Relaxed structures: SrGe2

The outermost plane of Sr on both faces of a (11-20) film of SrGe2 was replaced by Na, Ca or La. The film has 12 atoms in its cell. They relaxed, at the in-plane lattice that an earlier step gave it.

A (11-20) film of SrGe2, about 8 Å thick, relaxed in PBE (GPAW):
12
Lattice="5.1663 0 0 0 7.2379 0 0 0 19.2703" pbc="T T F"
Ge 2.528 1.265 6.287
Ge 2.638 5.973 6.287
Sr 0 3.619 6.38
Sr 0 0 8.426
Ge 2.906 2.374 8.541
Ge 2.26 4.864 8.541
Ge 2.26 1.245 10.729
Ge 2.906 5.993 10.729
Sr 0 3.619 10.844
Sr 0 0 12.89
Ge 2.638 2.354 12.983
Ge 2.528 4.884 12.983

A (11-20) film of SrGe2, about 8 Å thick, with Na for the outermost Sr, relaxed in PBE (GPAW):
12
Lattice="5.1663 0 0 0 7.2379 0 0 0 19.6994" pbc="T T F"
Ge 2.583 1.256 6.472
Na 0 3.619 6.46
Ge 2.583 5.982 6.472
Sr 0 0 8.614
Ge 2.583 2.338 8.726
Ge 2.583 4.899 8.726
Ge 2.583 1.281 10.974
Ge 2.583 5.957 10.974
Sr 0 3.619 11.086
Na 0 0 13.24
Ge 2.583 2.363 13.227
Ge 2.583 4.875 13.227

A (11-20) film of SrGe2, about 8 Å thick, with Ca for the outermost Sr, relaxed in PBE (GPAW):
12
Lattice="5.1663 0 0 0 7.2379 0 0 0 19.6994" pbc="T T F"
Ge 2.528 1.292 6.482
Ge 2.638 5.946 6.482
Ca 0 3.619 6.806
Sr 0 0 8.59
Ge 2.882 2.372 8.749
Ge 2.284 4.866 8.749
Ge 2.284 1.247 10.951
Ge 2.882 5.991 10.951
Sr 0 3.619 11.109
Ca 0 0 12.893
Ge 2.638 2.327 13.218
Ge 2.528 4.911 13.218

A (11-20) film of SrGe2, about 8 Å thick, with La for the outermost Sr, relaxed in PBE (GPAW):
12
Lattice="5.1663 0 0 0 7.2379 0 0 0 19.6994" pbc="T T F"
Ge 2.372 1.305 6.514
Ge 2.794 5.932 6.514
La 0 3.619 6.842
Sr 0 0 8.602
Ge 2.962 2.39 8.757
Ge 2.204 4.848 8.757
Ge 2.204 1.229 10.942
Ge 2.962 6.009 10.942
Sr 0 3.619 11.098
La 0 0 12.857
Ge 2.794 2.314 13.185
Ge 2.372 4.924 13.185
